Relaxed structures: Cu12Sn3Sb

Biaxial strain was applied to Cu12Sn3Sb in the (001) plane. Positive strain is tensile. Indices refer to the conventional cell of the ordered crystal (Pmm2). The atoms and the rest of the lattice relaxed, so that the only stress is the imposed one.

Cu12Sn3Sb (Pmm2), relaxed in PBE (VASP):
{"group": "Pmm2", "cell": {"a": 5.513, "b": 8.585, "c": 4.995}, "sites": [["Cu", "1c", 0.5, 0, 0.2944], ["Cu", "1d", 0.5, 0.5, 0.2895], ["Cu", "2e", 0.2494, 0, 0.8488], ["Cu", "2f", 0.2465, 0.5, 0.8483], ["Cu", "2g", 0, 0.2506, 0.7121], ["Cu", "4i", 0.2547, 0.2503, 0.1499], ["Sb", "1a", 0, 0, 0.3474], ["Sn", "1b", 0, 0.5, 0.3499], ["Sn", "2h", 0.5, 0.2508, 0.6503]]}

Cu12Sn3Sb (Pmm2), -1.5% biaxial strain in the (001) plane, relaxed in r2SCAN (VASP):
{"group": "Pmm2", "cell": {"a": 5.371, "b": 8.391, "c": 4.982}, "sites": [["Cu", "1c", 0.5, 0, 0.2951], ["Cu", "1d", 0.5, 0.5, 0.2876], ["Cu", "2e", 0.2497, 0, 0.8499], ["Cu", "2f", 0.2457, 0.5, 0.8504], ["Cu", "2g", 0, 0.2505, 0.7124], ["Cu", "4i", 0.2548, 0.2501, 0.1485], ["Sb", "1a", 0, 0, 0.3479], ["Sn", "1b", 0, 0.5, 0.3517], ["Sn", "2h", 0.5, 0.2514, 0.6491]]}

Cu12Sn3Sb (Pmm2), -1.5% biaxial strain in the (001) plane, relaxed in PBE (VASP):
{"group": "Pmm2", "cell": {"a": 5.431, "b": 8.457, "c": 5.089}, "sites": [["Cu", "1c", 0.5, 0, 0.2895], ["Cu", "1d", 0.5, 0.5, 0.284], ["Cu", "2e", 0.2495, 0, 0.8511], ["Cu", "2f", 0.2467, 0.5, 0.8511], ["Cu", "2g", 0, 0.2503, 0.7163], ["Cu", "4i", 0.254, 0.2502, 0.1476], ["Sb", "1a", 0, 0, 0.3529], ["Sn", "1b", 0, 0.5, 0.3559], ["Sn", "2h", 0.5, 0.251, 0.6451]]}

Cu12Sn3Sb (Pmm2), -0.75% biaxial strain in the (001) plane, relaxed in r2SCAN (VASP):
{"group": "Pmm2", "cell": {"a": 5.412, "b": 8.455, "c": 4.934}, "sites": [["Cu", "1c", 0.5, 0, 0.2979], ["Cu", "1d", 0.5, 0.5, 0.2893], ["Cu", "2e", 0.2502, 0, 0.8488], ["Cu", "2f", 0.2455, 0.5, 0.8489], ["Cu", "2g", 0, 0.2505, 0.7105], ["Cu", "4i", 0.255, 0.2501, 0.1497], ["Sb", "1a", 0, 0, 0.3455], ["Sn", "1b", 0, 0.5, 0.3488], ["Sn", "2h", 0.5, 0.2515, 0.6516]]}

Cu12Sn3Sb (Pmm2), -0.75% biaxial strain in the (001) plane, relaxed in PBE (VASP):
{"group": "Pmm2", "cell": {"a": 5.472, "b": 8.521, "c": 5.041}, "sites": [["Cu", "1c", 0.5, 0, 0.2919], ["Cu", "1d", 0.5, 0.5, 0.2867], ["Cu", "2e", 0.2493, 0, 0.8499], ["Cu", "2f", 0.2465, 0.5, 0.8496], ["Cu", "2g", 0, 0.2504, 0.7143], ["Cu", "4i", 0.2544, 0.2503, 0.1488], ["Sb", "1a", 0, 0, 0.3501], ["Sn", "1b", 0, 0.5, 0.3528], ["Sn", "2h", 0.5, 0.2508, 0.6478]]}

Cu12Sn3Sb (Pmm2), +0.75% biaxial strain in the (001) plane, relaxed in r2SCAN (VASP):
{"group": "Pmm2", "cell": {"a": 5.494, "b": 8.583, "c": 4.823}, "sites": [["Cu", "1c", 0.5, 0, 0.3047], ["Cu", "1d", 0.5, 0.5, 0.2963], ["Cu", "2e", 0.2518, 0, 0.8452], ["Cu", "2f", 0.2465, 0.5, 0.8449], ["Cu", "2g", 0, 0.251, 0.7041], ["Cu", "4i", 0.2546, 0.2502, 0.1536], ["Sb", "1a", 0, 0, 0.3389], ["Sn", "1b", 0, 0.5, 0.3417], ["Sn", "2h", 0.5, 0.2516, 0.6579]]}

Cu12Sn3Sb (Pmm2), +0.75% biaxial strain in the (001) plane, relaxed in PBE (VASP):
{"group": "Pmm2", "cell": {"a": 5.555, "b": 8.65, "c": 4.945}, "sites": [["Cu", "1c", 0.5, 0, 0.2973], ["Cu", "1d", 0.5, 0.5, 0.2925], ["Cu", "2e", 0.2499, 0, 0.8476], ["Cu", "2f", 0.2467, 0.5, 0.847], ["Cu", "2g", 0, 0.2508, 0.7096], ["Cu", "4i", 0.2549, 0.2504, 0.1512], ["Sb", "1a", 0, 0, 0.3447], ["Sn", "1b", 0, 0.5, 0.3468], ["Sn", "2h", 0.5, 0.2508, 0.6528]]}

Cu12Sn3Sb (Pmm2), +1.5% biaxial strain in the (001) plane, relaxed in r2SCAN (VASP):
{"group": "Pmm2", "cell": {"a": 5.535, "b": 8.647, "c": 4.758}, "sites": [["Cu", "1c", 0.5, 0, 0.308], ["Cu", "1d", 0.5, 0.5, 0.3002], ["Cu", "2e", 0.2533, 0, 0.8436], ["Cu", "2f", 0.2473, 0.5, 0.8427], ["Cu", "2g", 0, 0.2512, 0.6991], ["Cu", "4i", 0.2538, 0.2503, 0.1559], ["Sb", "1a", 0, 0, 0.3354], ["Sn", "1b", 0, 0.5, 0.3377], ["Sn", "2h", 0.5, 0.2515, 0.6621]]}

Cu12Sn3Sb (Pmm2), +1.5% biaxial strain in the (001) plane, relaxed in PBE (VASP):
{"group": "Pmm2", "cell": {"a": 5.596, "b": 8.715, "c": 4.878}, "sites": [["Cu", "1c", 0.5, 0, 0.3022], ["Cu", "1d", 0.5, 0.5, 0.2962], ["Cu", "2e", 0.2513, 0, 0.846], ["Cu", "2f", 0.2469, 0.5, 0.8448], ["Cu", "2g", 0, 0.2511, 0.7055], ["Cu", "4i", 0.2548, 0.2504, 0.1531], ["Sb", "1a", 0, 0, 0.3409], ["Sn", "1b", 0, 0.5, 0.3424], ["Sn", "2h", 0.5, 0.251, 0.6566]]}

Cu12Sn3Sb (Pmm2), +1.5% biaxial strain in the (001) plane, other dimensions held, relaxed in r2SCAN (VASP):
{"group": "Pmm2", "cell": {"a": 5.535, "b": 8.647, "c": 4.882}, "sites": [["Cu", "1c", 0.5, 0, 0.3022], ["Cu", "1d", 0.5, 0.5, 0.2938], ["Cu", "2e", 0.2522, 0, 0.8466], ["Cu", "2f", 0.2458, 0.5, 0.8462], ["Cu", "2g", 0, 0.2509, 0.7076], ["Cu", "4i", 0.2555, 0.2504, 0.1519], ["Sb", "1a", 0, 0, 0.3395], ["Sn", "1b", 0, 0.5, 0.343], ["Sn", "2h", 0.5, 0.2516, 0.6565]]}

Cu12Sn3Sb (Pmm2), +1.5% biaxial strain in the (001) plane, other dimensions held, relaxed in PBE (VASP):
{"group": "Pmm2", "cell": {"a": 5.596, "b": 8.715, "c": 4.995}, "sites": [["Cu", "1c", 0.5, 0, 0.2941], ["Cu", "1d", 0.5, 0.5, 0.2887], ["Cu", "2e", 0.2494, 0, 0.8485], ["Cu", "2f", 0.2458, 0.5, 0.8477], ["Cu", "2g", 0, 0.2509, 0.7138], ["Cu", "4i", 0.2559, 0.2504, 0.1502], ["Sb", "1a", 0, 0, 0.3457], ["Sn", "1b", 0, 0.5, 0.3477], ["Sn", "2h", 0.5, 0.2508, 0.6516]]}
